Relaxed structures: TiFe2

The amount of V in TiFe2 was varied, by putting it in place of one Ti atom in cells of 36 and 12 atoms. In each cell the atoms and the lattice relaxed.

V substituting for Ti in TiFe2 (P63/mmc), 25% V, spin-polarized, relaxed in LDA:
12
Lattice="4.5622 0 0 -2.2811 3.951 0 0 0 7.5044" pbc="T T T"
Fe 0 0 0.007
Ti 0 2.634 0.469
Fe 1.177 0.68 1.863
Fe 3.385 0.68 1.863
Fe 2.281 2.592 1.863
Ti 0 2.634 3.26
Fe 0 0 3.758
Ti 2.281 1.317 4.26
Fe 0 1.353 5.65
Fe -1.11 3.275 5.65
Fe 1.11 3.275 5.65
V 2.281 1.317 6.983
